Crystal record: Ce2NbVO8 (I-4)

The starting structure is that of CeVO4 (I4_1/a), with half of the V replaced by Nb in one ordered arrangement.

Structure relaxed by PBEsol in our DFT code. Also run on that structure: r2SCAN (VASP). Relaxed separately: the machine-learned potential SevenNet-0.

Computing times, on virtual CPUs of a shared Intel Xeon (Granite Rapids) server
Method | k-points | One run
PBEsol (our DFT code) | 6×6×6 | 68 s on 6 CPUs
r2SCAN (VASP) | 6×6×6 | not given
HSE03 (our DFT code) | 4×4×4 | 15 min on 4 CPUs
SevenNet-0 | n/a | under 1 s on 1 CPU
One run is the wall time to compute the 12-atom cell from scratch, at fixed geometry with those k-points, plus any analysis of its bands, orbitals and charges, which differs between methods.

The density of states is a broadened average over interpolated bands, and can be 20% or more from the value at the Fermi level itself. The orbitals' densities at the program's own Fermi level add up to more than the PBEsol density of states. Two such values in three are over 10% too low, and some by half. PBEsol often misses the gap of magnetic compounds like this one. PBEsol: Without U the 4f levels lie too near the Fermi level. r2SCAN: The 4f electrons are frozen in the core as in Lu3+, so there are no 4f levels or moments. The spins were started parallel, and another order may lie lower.

The crystal is tetragonal (I-4). Its primitive cell in POSCAR format:
Ce2NbVO8
1.0
0 -5.2135 0
-5.2135 0 0
2.6068 -2.6068 -5.633
O V Nb Ce
8 1 1 2
Direct
0.5985 0.5025 0.3316
0.0699 0.8291 0.3316
0.2452 0.6532 0.8311
0.9237 0.1779 0.8311
0.1779 0.2452 0.1689
0.6532 0.9237 0.1689
0.5025 0.0699 0.6684
0.8291 0.5985 0.6684
0.75 0.75 0.5
0 0 0
0.25 0.25 0.5
0.5 0.5 0

Property | Method and value
Formation energy (eV/atom) | PBEsol gives −3.027
Spin moment per atom (μB) | PBEsol gives 0.17, r2SCAN gives 0.17
Volume per atom (Å³) | PBEsol gives 12.76, SevenNet-0 gives 13.16
Density of states within 0.4 eV of E_F (states/eV per atom) | PBEsol gives 0.84, r2SCAN gives 0.40

It has no band gap in PBEsol, and the states at the Fermi level are mainly Ce f.

At 0 K, SevenNet-0 finds it unstable against strain.